Computed properties of GeZr2C2Sn (I-4m2)

This crystal was modelled from GeSi2C2Sn (I-4m2; itself made from SiC by substitution) by replacing Si by Zr.

The geometry is from r2SCAN (500 eV cutoff) under symmetry constraints. Values from the hybrid HSE06, PBEsol and the machine-learned potential PET-OMat-S follow a separate relaxation.

Computing times, on virtual CPUs of a shared AMD EPYC server
Method | k-points | One run
r2SCAN | 11×11×11 | 67 s on 1 CPU
PBEsol | 11×11×11 | 55 s on 1 CPU
r2SCAN (second run) | 11×11×11 | 43 s on 1 CPU
HSE06 | 9×9×9 | 78 s on 8 CPUs
HISS | 9×9×9 | 62 s on 8 CPUs
PET-OMat-S | n/a | under 1 s on 1 CPU
One run is the wall time to compute the 6-atom cell from scratch, at fixed geometry with those k-points, plus any analysis of its bands, orbitals and charges, which differs between methods.

The cell's proportions changed by 29% as it relaxed. A machine-learned potential finds that this structure, once disturbed, distorts and gains at least 175 meV per atom. The formation energy's elemental references include diamond-cubic C. HSE06 tends to make a metal's bands too wide and its moments too large, so a GGA is often nearer to measurement. The density of states is a broadened average over interpolated bands, and can be 20% or more from the value at the Fermi level itself.

Formation energy (eV/atom): r2SCAN gives 0.250, HSE06 gives 0.328, PBEsol gives 0.348, PET-OMat-S gives 0.298
Volume per atom (Å³): r2SCAN gives 19.42, HSE06 gives 19.25, PBEsol gives 18.93, PET-OMat-S gives 19.67
Density of states at E_F (states/eV per atom): r2SCAN gives 0.46, HSE06 gives 0.32, PBEsol gives 0.49

It has no band gap in r2SCAN, and the states at the Fermi level are mainly Zr d. It has none in HSE06 or HISS either.

At 0 K, PET-OMat-S finds it unstable, with imaginary vibration at the zone centre (down to 39i cm⁻¹). In r2SCAN it is unstable against its elements.

The crystal is tetragonal (I-4m2). Its primitive cell in extended XYZ format, in Å:
6
Lattice="0 -3.481 0 -3.481 0 0 1.7405 -1.7405 -9.6162" pbc="T T T"
C 0 -3.481 -3.488
C -1.74 -1.74 -6.128
Zr 0 -1.74 -7.393
Zr 0 -1.74 -2.223
Ge -1.74 -1.74 0
Sn -1.74 -3.481 -4.808